Tetragonal TmLa2O4I from first principles

TmLa2O4I was built from TmBi2O4I (P4/mmm) by replacing Bi by La.

The geometry is from PBEsol (420 eV cutoff) under symmetry constraints. Values from the machine-learned potential SevenNet-l3i5 and r2SCAN follow a separate relaxation.

Computing times, on virtual CPUs of a shared Intel Xeon server
Method | k-points | One run
PBEsol | 10×10×4 | 78 s on 6 CPUs
r2SCAN | 10×10×4 | 88 s on 8 CPUs
HSE06 | 8×8×3 | 4.1 min on 16 CPUs
HSEsol | 8×8×3 | 5.5 min on 16 CPUs
SevenNet-l3i5 | n/a | under 1 s on 1 CPU
One run is the wall time to compute the 8-atom cell from scratch, at fixed geometry with those k-points, plus any analysis of its bands, orbitals and charges, which differs between methods.

A machine-learned potential finds that this structure, once disturbed, distorts and gains at least 8 meV per atom. Spin-orbit coupling is left out of the properties listed below, though the crystal holds I. The formation energy's elemental references include the I2 molecule. PBEsol: Without U the 4f levels lie too near the Fermi level. r2SCAN: Without U the 4f levels lie too near the Fermi level. The spins were started parallel, and another order may lie lower.

The crystal is tetragonal, P4/mmm (No. 123), with a = 4.004 Å, c = 9.510 Å. Its sites are O 4i (0, 1/2, 0.140); I 1b (0, 0, 1/2); Tm 1a (0, 0, 0); La 2h (1/2, 1/2, 0.251).

Property | Method and value
Band gap (eV) | PBEsol gives 0.00, r2SCAN gives 0.68
Formation energy (eV/atom) | PBEsol gives −3.104, SevenNet-l3i5 gives −3.190, r2SCAN gives −3.379
Spin moment per atom (μB) | PBEsol gives 0.25, r2SCAN gives 0.25
Volume per atom (Å³) | PBEsol gives 19.06, SevenNet-l3i5 gives 19.85, r2SCAN gives 19.69
Bulk modulus (GPa) | SevenNet-l3i5 gives 67

It has no band gap in PBEsol, and the states at the Fermi level are mainly Tm f.

At 0 K, SevenNet-l3i5 finds it unstable, with imaginary vibration in a supercell of 32 atoms (down to 127i cm⁻¹).